Relaxed structures: CsVOBrCl3

In CsVOBrCl3, every V atom was replaced by P, Nb or Ta. Each began in the structure of CsVOBrCl3, and the atoms and the lattice relaxed within its symmetry.

CsVOBrCl3 (P1), relaxed in r2SCAN-L (VASP):
7
Lattice="6.1813 0.0346 0.0172 3.9403 -0.7695 -4.7615 -2.1927 6.6122 -0.0368" pbc="T T T"
Cs 7.871 5.815 -4.78
Br 5.838 1.836 -3.2
Cl 4.785 4.881 -3.145
V 4.137 3.023 -1.969
Cl 2.127 4.012 -1.783
Cl 3.077 1.021 -1.715
O 4.811 3.254 -0.548

CsVOBrCl3 (P1), relaxed in HSE06 (our DFT code):
7
Lattice="6.7077 -0.1831 -0.0088 4.325 -1.0278 -5.0479 -2.6125 6.7084 0.1333" pbc="T T T"
Cs 8.349 5.429 -4.876
Br 6.118 1.633 -3.222
Cl 5.013 4.653 -3.24
V 4.397 2.847 -2.019
Cl 3.35 0.859 -1.787
Cl 2.385 3.834 -1.816
O 5.058 3.086 -0.644

CsPOBrCl3 (P1), relaxed in PBEsol (our DFT code):
7
Lattice="5.8434 0.3693 0.7641 3.1107 -0.5083 -4.8625 -1.7135 6.5025 -0.3897" pbc="T T T"
Cs 1.577 5.765 -5.108
Br 4.94 2.282 -3.33
Cl 4.296 5.313 -2.797
Cl 1.864 3.649 -2.122
P 3.858 3.373 -1.724
Cl 3.242 1.276 -0.861
O 4.475 3.791 -0.441

CsNbOBrCl3 (P1), relaxed in PBEsol (our DFT code):
7
Lattice="6.7735 0.0499 -0.9672 5.0679 -0.5519 -4.578 -2.3977 7.5688 -0.1258" pbc="T T T"
Br 6.739 2.333 -3.707
Cl 5.586 5.594 -3.693
Nb 4.801 3.578 -2.666
Cl 2.738 4.673 -2.202
Cl 3.746 1.496 -2.14
O 5.545 3.841 -1.093
Cs 4.26 7.554 -1.107

CsNbOBrCl3 (P1), relaxed in r2SCAN-L (VASP):
7
Lattice="6.5762 -0.0576 -0.8333 4.8536 -0.6648 -4.4787 -2.4523 7.6594 -0.1163" pbc="T T T"
Br 6.494 2.227 -3.577
Cl 5.389 5.533 -3.585
Nb 4.576 3.517 -2.537
Cl 2.515 4.642 -2.095
Cl 3.495 1.432 -2.007
O 5.316 3.784 -0.961
Cs 3.987 7.528 -0.958

CsNbOBrCl3 (P1), held on the lattice of CsVOBrCl3, relaxed in r2SCAN (our DFT code):
7
Lattice="6.2947 0.016 0.0229 4.0109 -0.7999 -4.83 -2.2533 6.671 -0.0222" pbc="T T T"
Cs 8.005 5.834 -4.814
Br 5.987 1.754 -3.252
Cl 4.872 4.952 -3.252
Nb 4.2 3.027 -1.998
Cl 2.093 4.099 -1.782
Cl 3.081 0.933 -1.725
O 4.919 3.288 -0.48

CsNbOBrCl3 (P1), held on the lattice of CsVOBrCl3, relaxed in PBEsol (our DFT code):
7
Lattice="6.2662 0.0012 -0.0038 4.0149 -0.8022 -4.7964 -2.2584 6.5447 -0.0004" pbc="T T T"
Cs 7.972 5.692 -4.78
Br 5.972 1.695 -3.231
Cl 4.843 4.864 -3.244
Nb 4.182 2.953 -1.993
Cl 2.087 4.015 -1.768
Cl 3.068 0.874 -1.73
O 4.902 3.214 -0.468

CsNbOBrCl3 (P1), held on the lattice of CsVOBrCl3, relaxed in r2SCAN-L (VASP):
7
Lattice="6.183 0.0339 0.0201 3.9393 -0.7711 -4.7635 -2.1941 6.6083 -0.0357" pbc="T T T"
Cs 7.878 5.818 -4.771
Br 5.92 1.757 -3.237
Cl 4.799 4.943 -3.229
Nb 4.133 3.017 -1.98
Cl 2.028 4.082 -1.76
Cl 3.024 0.922 -1.702
O 4.861 3.281 -0.451

CsNbOBrCl3 (P1), held on the lattice of CsVOBrCl3, relaxed in HSE06 (our DFT code):
7
Lattice="6.7156 -0.19 -0.0067 4.3294 -1.0348 -5.0526 -2.6228 6.6941 0.1391" pbc="T T T"
Cs 8.372 5.406 -4.858
Cl 5.04 4.706 -3.334
Br 6.209 1.532 -3.246
Nb 4.396 2.826 -2.029
Cl 3.261 0.756 -1.798
Cl 2.296 3.908 -1.793
O 5.105 3.094 -0.528
